Hf3V2N5 (R-3m)

This crystal was derived from Hf3Ti2N5 (R-3m; itself made from HfN by substitution) by replacing Ti by V.

How was it computed?
We optimised the atoms and lattice with plane-wave PBEsol in VASP, keeping the symmetry. For comparison we relaxed it with the machine-learned potential MACE-MPA-0.

Computing times, on virtual CPUs of a shared server
Method | k-points | One run
PBEsol (VASP) | 11×11×11 | 5.3 min on 2 CPUs
MACE-MPA-0 | n/a | under 1 s on 1 CPU
One run is the wall time to compute the 10-atom cell from scratch, at fixed geometry with those k-points, plus any analysis of its bands, orbitals and charges, which differs between methods.

The density of states is a broadened average over interpolated bands, and can be 20% or more from the value at the Fermi level itself.

Where are the atoms?
The crystal is trigonal (R-3m). Its primitive cell in extended XYZ format, in Å:
10
Lattice="0 -2.6842 1.5497 0 0 3.0994 -12.2928 -0.8947 -1.5497" pbc="T T T"
N -8.741 -0.895 1.55
N -11.029 -2.684 1.55
N -1.264 -0.895 1.55
N -3.552 -2.684 1.55
N -6.146 -1.789 0
V -9.859 -1.789 0
V -2.434 -1.789 3.099
Hf -7.497 -2.684 1.55
Hf 0 0 0
Hf -4.796 -0.895 1.55

What does the calculation predict?
Property | PBEsol | MACE-MPA-0
Formation energy (eV/atom) | −1.631 | −1.481
Volume per atom (Å³) | 10.23 | 10.57
Bulk modulus (GPa) | n/a | 241
Density of states at E_F (states/eV per atom) | 0.47 | n/a

It has no band gap in PBEsol, and the states at the Fermi level are mainly V d.

What is known of its stability?
At 0 K, MACE-MPA-0 finds it unstable, with imaginary vibration in a supercell of 40 atoms (down to 58i cm⁻¹).